Tetragonal Ru3PtNi2Al6 from first principles

This crystal was built from Rh3PtNi2Al6 (P4mm; itself made from NiAl by substitution) by replacing Rh by Ru.

We optimised the atoms and lattice with plane-wave PBEsol, keeping the symmetry. For comparison we relaxed it with the machine-learned potential SevenNet-0 and r2SCAN.

Computing times, on virtual CPUs of a shared Intel Xeon (Granite Rapids) server
Method | k-points | One run
PBEsol | 12×12×2 | 91 s on 2 CPUs
r2SCAN | 12×12×2 | 2 min on 1 CPU
SevenNet-0 | n/a | under 1 s on 1 CPU
One run is the wall time to compute the 12-atom cell from scratch, at fixed geometry with those k-points, plus any analysis of its bands, orbitals and charges, which differs between methods.

The properties listed below are for a state with no moment on Ni. The density of states is a broadened average over interpolated bands, and can be 20% or more from the value at the Fermi level itself.

The crystal is tetragonal (P4mm). Its primitive cell in extended XYZ format, in Å:
12
Lattice="-2.9979 0 0 0 -2.9979 0 0 0 17.2381" pbc="T T T"
Al -1.499 -1.499 1.373
Al -1.499 -1.499 4.228
Al -1.499 -1.499 7.362
Al -1.499 -1.499 10.102
Al -1.499 -1.499 12.912
Al -1.499 -1.499 15.738
Ni 0 0 8.659
Ni 0 0 14.31
Ru 0 0 17.124
Ru 0 0 2.879
Ru 0 0 11.496
Pt 0 0 5.865

Property | Method and value
Formation energy (eV/atom) | PBEsol gives −0.736, SevenNet-0 gives −0.804, r2SCAN gives −0.796
Volume per atom (Å³) | PBEsol gives 12.91, SevenNet-0 gives 13.20, r2SCAN gives 12.98
Bulk modulus (GPa) | SevenNet-0 gives 199
Density of states within 0.4 eV of E_F (states/eV per atom) | PBEsol gives 0.44, r2SCAN gives 0.40

It has no band gap in PBEsol.

At 0 K, SevenNet-0 finds no imaginary vibration in a supercell of 48 atoms.